Tetragonal Ba3IrO7 from first principles

The starting structure is a calculated one from the Alexandria database (agm005982884).

Structure relaxed by r2SCAN in our DFT code. Relaxed separately: PBEsol (our DFT code).

Computing times, on virtual CPUs of a shared AMD EPYC server
Method | k-points | One run
r2SCAN (our DFT code) | 4×4×6 | 98 s on 2 CPUs
r2SCAN (VASP) | 4×4×6 | not given
PBEsol (our DFT code) | 4×4×6 | 2.2 min on 1 CPU
r2SCAN (our DFT code, second run) | 4×4×6 | 66 s on 2 CPUs
HSE06 (our DFT code) | 4×4×6 | 82 s on 16 CPUs
HISS (our DFT code) | 2×2×3 | 2.4 min on 2 CPUs
HSE06 (VASP) | 2×2×3 | not given
One run is the wall time to compute the 22-atom cell from scratch, at fixed geometry with those k-points, plus any analysis of its bands, orbitals and charges, which differs between methods.

r2SCAN tends to overstate a metal's moments. r2SCAN often misses the gap of magnetic compounds like this one. Bulk Ba3IrO7 was computed with parallel spins. At its relaxed geometry under PBEsol, one antiparallel start ends within 15 meV per magnetic atom, so the true order is left open.

Property | Method and value
Formation energy (eV/atom) | r2SCAN gives −1.960, PBEsol gives −1.870
Spin moment per atom (μB) | r2SCAN gives 0.09, PBEsol gives 0.09
Volume per atom (Å³) | r2SCAN gives 15.79, PBEsol gives 15.33
Bulk modulus (GPa) | PBEsol gives 84

It has no band gap in r2SCAN, and the states at the Fermi level are mainly O p and Ir d. In VASP, r2SCAN converged to another spin state. The hybrid HISS in our DFT code disagrees on the spin moment per atom, giving 0.27 μB.

At 0 K, PBEsol finds it unstable, with imaginary vibration at the zone centre (down to 63i cm⁻¹).

The crystal is tetragonal (P4/mbm). Its primitive cell in fractional coordinates:
a, b, c = 7.833, 7.833, 5.662 Å; α, β, γ = 90°, 90°, 90°
O 0 0 0.5
O 0.5 0.5 0.5
O 0.1701 0.6701 0
O 0.8299 0.3299 0
O 0.3299 0.1701 0
O 0.6701 0.8299 0
O 0.3829 0.8829 0.2365
O 0.6171 0.1171 0.7635
O 0.1171 0.3829 0.2365
O 0.8829 0.6171 0.7635
O 0.6171 0.1171 0.2365
O 0.3829 0.8829 0.7635
O 0.8829 0.6171 0.2365
O 0.1171 0.3829 0.7635
Ba 0 0 0
Ba 0.5 0.5 0
Ba 0.1832 0.6832 0.5
Ba 0.8168 0.3168 0.5
Ba 0.3168 0.1832 0.5
Ba 0.6832 0.8168 0.5
Ir 0 0.5 0
Ir 0.5 0 0